Pt4GaAl3 (P4/mmm)

Pt4GaAl3 was built from Rh4GaAl3 (P4/mmm) by replacing Rh by Pt.

Method
r2SCAN: meta-GGA DFT (our DFT code), gave the structure
PBEsol: plane-wave DFT (our DFT code), relaxed for itself

Computing times, on virtual CPUs of a shared AMD EPYC server
Method | k-points | One run
r2SCAN (our DFT code) | 9×9×6 | 50 s on 1 CPU
r2SCAN (VASP) | 9×9×6 | not given
PBEsol (our DFT code) | 9×9×6 | 28 s on 1 CPU
MS1 (VASP) | 9×9×6 | not given
SCAN (VASP) | 9×9×6 | not given
HSE06 (our DFT code) | 7×7×5 | 48 s on 4 CPUs
One run is the wall time to compute the 8-atom cell from scratch, at fixed geometry with those k-points, plus any analysis of its bands, orbitals and charges, which differs between methods.

A machine-learned potential finds that this structure, once disturbed, distorts and gains at least 45 meV per atom. The density of states is a broadened average over interpolated bands, and can be 20% or more from the value at the Fermi level itself.

Structure
{"space_group": "P4/mmm (No. 123)", "abc_angstrom": [4.33, 4.33, 6.188], "angles": [90, 90, 90], "sites": [["Al", "1b", 0, 0, 0.5], ["Al", "1c", 0.5, 0.5, 0], ["Al", "1d", 0.5, 0.5, 0.5], ["Ga", "1a", 0, 0, 0], ["Pt", "4i", 0, 0.5, 0.2529]]}

Properties
Property | r2SCAN | PBEsol
Formation energy (eV/atom) | −0.859 | −0.823
Volume per atom (Å³) | 14.50 | 14.41
Bulk modulus (GPa) | n/a | 200
Density of states at E_F (states/eV per atom) | 0.31 | 0.35
Highest phonon at Γ (cm⁻¹) | n/a | 328

It has no band gap in r2SCAN. It has none in HSE06 either. The machine-learned potential MACE-MPA-0 has no result, as it relaxes the crystal to another structure.